Sn2V2CGe3 (Pmm2)

This crystal was modelled from Sn2Si2CGe3 (Pmm2; itself made from SiGe by substitution) by replacing Si by V.

We optimised the atoms and lattice with plane-wave PBEsol, keeping the symmetry. For comparison we relaxed it with the machine-learned potential PET-OMat-S and r2SCAN.

Computing times, on virtual CPUs of a shared AMD EPYC server
Method | k-points | One run
PBEsol | 10×10×4 | 1.9 min on 2 CPUs
r2SCAN | 10×10×4 | 86 s on 2 CPUs
HSE06 | 8×8×3 | 2.1 min on 8 CPUs
PET-OMat-S | n/a | under 1 s on 1 CPU
PBEsol+DMFT (w2dynamics) | 12×8×4 | not given
One run is the wall time to compute the 8-atom cell from scratch, at fixed geometry with those k-points, plus any analysis of its bands, orbitals and charges, which differs between methods. DMFT's k-points and times are for primitive cells, which can have fewer atoms, and one run covers its bands and all the iterations of its loop.

The cell's proportions changed by 52% as it relaxed. A machine-learned potential finds that this structure, once disturbed, distorts and gains at least 287 meV per atom. The formation energy's elemental references include diamond-cubic C. The density of states is a broadened average over interpolated bands, and can be 20% or more from the value at the Fermi level itself. The spins were started parallel, and another order may lie lower.

Property | Method and value
Formation energy (eV/atom) | PBEsol gives 0.527, PET-OMat-S gives 0.519
Spin moment per atom (μB) | PBEsol gives 0.05, r2SCAN gives 0.47
Volume per atom (Å³) | PBEsol gives 20.75, PET-OMat-S gives 21.77
Density of states at E_F (states/eV per atom) | PBEsol gives 0.70, r2SCAN gives 0.56
Highest phonon at Γ (cm⁻¹) | PBEsol gives 669, PET-OMat-S gives 610

It has no band gap in PBEsol, and the states at the Fermi level are mainly V d. Dynamical mean-field theory (PBEsol+DMFT in w2dynamics; U = 4.9 eV and J = 0.64 eV on V d) describes the paramagnet at 600 K. Such results depend on U and J. The paramagnet is a Fermi liquid. It has a mass enhancement of 1.5 and unscreened d moments of up to 0.9 μB.

At 0 K, PBEsol finds it unstable, with imaginary vibration at the zone centre (down to 122i cm⁻¹). In PBEsol it is unstable against its elements.

The crystal is orthorhombic (Pmm2). Its primitive cell in extended XYZ format, in Å:
8
Lattice="4.2461 0 0 0 2.964 0 0 0 13.1881" pbc="T T T"
C 2.123 0 11.495
V 2.123 1.482 10.383
V 2.123 1.482 2.862
Ge 0 1.482 9.051
Ge 2.123 0 4.865
Ge 0 1.482 1.732
Sn 0 0 12.366
Sn 0 0 6.592